Relaxed structures: Y2Pt2Ga3

In Y2Pt2Ga3, a fraction x of the Ga atoms was replaced by Sn. Every composition used one cell of 14 atoms with 6 of these sites, and the atoms and the lattice relaxed.

Y2Pt2Ga3 (P-1), relaxed in r2SCAN (VASP):
{"group": "P-1", "cell": {"a": 4.296, "b": 5.492, "c": 6.66, "alpha": 111.7, "beta": 90.05, "gamma": 112.83}, "sites": [["Ga", "1a", 0, 0, 0], ["Ga", "2i", 0.1159, 0.2307, 0.4396], ["Pt", "2i", 0.3593, 0.7186, 0.7809], ["Y", "2i", 0.3489, 0.6983, 0.2259]]}

Y2Pt2Ga3 (P-1), relaxed in PBEsol (VASP):
{"group": "P-1", "cell": {"a": 4.285, "b": 5.425, "c": 6.596, "alpha": 111.36, "beta": 90.07, "gamma": 113.02}, "sites": [["Ga", "1a", 0, 0, 0], ["Ga", "2i", 0.1159, 0.2299, 0.4405], ["Pt", "2i", 0.3602, 0.721, 0.7814], ["Y", "2i", 0.348, 0.6966, 0.2257]]}

Y2Pt2Ga2Sn (P1), relaxed in PBEsol (VASP):
14
Lattice="-2.1532 2.1286 -4.639 2.1552 -4.6503 -4.8092 -4.3119 -6.7813 -0.1676" pbc="T T T"
Y -2.203 -4.631 -8.051
Pt -4.254 -5.611 -6.183
Y 0.022 -2.499 -6.173
Pt -0.06 -5.569 -6.136
Ga -2.155 -7.175 -5.916
Ga -2.151 -0.364 -5.905
Ga -2.168 -4.73 -4.799
Ga -2.159 -8.886 -3.825
Sn -2.149 -2.093 -3.74
Y -4.259 -6.736 -3.441
Pt -4.284 -3.753 -3.382
Pt -0.031 -3.784 -3.431
Y -2.175 -4.647 -1.508
Sn -4.299 -6.773 -0.181

Y2Pt2GaSn2 (P1), relaxed in r2SCAN (VASP):
14
Lattice="-2.1466 2.163 -4.7934 2.1521 -4.9108 -5.0555 -4.3001 -7.0748 -0.257" pbc="T T T"
Y -2.147 -4.837 -8.441
Pt -4.298 -5.969 -6.522
Pt 0.002 -5.969 -6.524
Ga -2.145 -7.533 -6.358
Y 0.005 -2.736 -6.41
Ga -2.144 -0.459 -6.099
Sn -2.148 -4.968 -5.067
Sn -2.147 2.106 -4.807
Sn -2.149 -9.289 -4.151
Sn -2.148 -2.215 -3.891
Y -4.3 -7 -3.645
Pt -4.297 -3.958 -3.475
Pt 0.002 -3.958 -3.477
Y -2.148 -4.9 -1.614

Y2Pt2GaSn2 (P1), relaxed in PBEsol (VASP):
14
Lattice="-2.1351 2.1278 -4.7456 2.14 -4.8754 -5.025 -4.2769 -7.0046 -0.2747" pbc="T T T"
Y -2.135 -4.817 -8.37
Pt -4.275 -5.92 -6.472
Pt 0.001 -5.919 -6.474
Y 0.004 -2.728 -6.364
Ga -2.134 -7.478 -6.333
Ga -2.134 -0.474 -6.056
Sn -2.137 -4.936 -5.027
Sn -2.136 2.068 -4.75
Sn -2.137 -9.198 -4.141
Sn -2.136 -2.194 -3.864
Y -4.276 -6.946 -3.623
Pt -4.274 -3.931 -3.474
Pt 0.002 -3.931 -3.476
Y -2.136 -4.857 -1.616

Y4Pt4GaSn5 (P1), relaxed in PBEsol (VASP):
14
Lattice="-2.1264 2.1582 -4.79 2.1268 -5.0105 -5.0998 -4.2589 -7.1724 -0.3086" pbc="T T T"
Y -2.135 -4.937 -8.509
Pt -4.285 -5.987 -6.605
Pt 0.031 -6.007 -6.643
Y -0.026 -2.907 -6.456
Sn -2.123 -7.71 -6.364
Ga -2.133 -0.485 -6.142
Sn -2.111 -5.003 -5.095
Sn -2.144 2.078 -4.779
Sn -2.139 -9.523 -4.116
Sn -2.125 -2.242 -3.939
Y -4.251 -7.108 -3.707
Pt -4.252 -4.086 -3.562
Pt -0.011 -4.04 -3.494
Y -2.104 -5.046 -1.668

Y2Pt2Sn3 (P-1), relaxed in r2SCAN (VASP):
{"group": "P-1", "cell": {"a": 4.247, "b": 5.749, "c": 7.443, "alpha": 70.18, "beta": 89.94, "gamma": 68.4}, "sites": [["Pt", "2i", 0.3392, 0.3219, 0.7748], ["Sn", "1a", 0, 0, 0], ["Sn", "2i", 0.1184, 0.7638, 0.4429], ["Y", "2i", 0.3506, 0.2983, 0.1964]]}

Y2Pt2Sn3 (P-1), relaxed in PBEsol (VASP):
{"group": "P-1", "cell": {"a": 4.209, "b": 5.687, "c": 7.411, "alpha": 70.24, "beta": 89.95, "gamma": 68.33}, "sites": [["Pt", "2i", 0.3403, 0.3198, 0.7769], ["Sn", "1a", 0, 0, 0], ["Sn", "2i", 0.1187, 0.7627, 0.4435], ["Y", "2i", 0.3507, 0.2981, 0.1964]]}
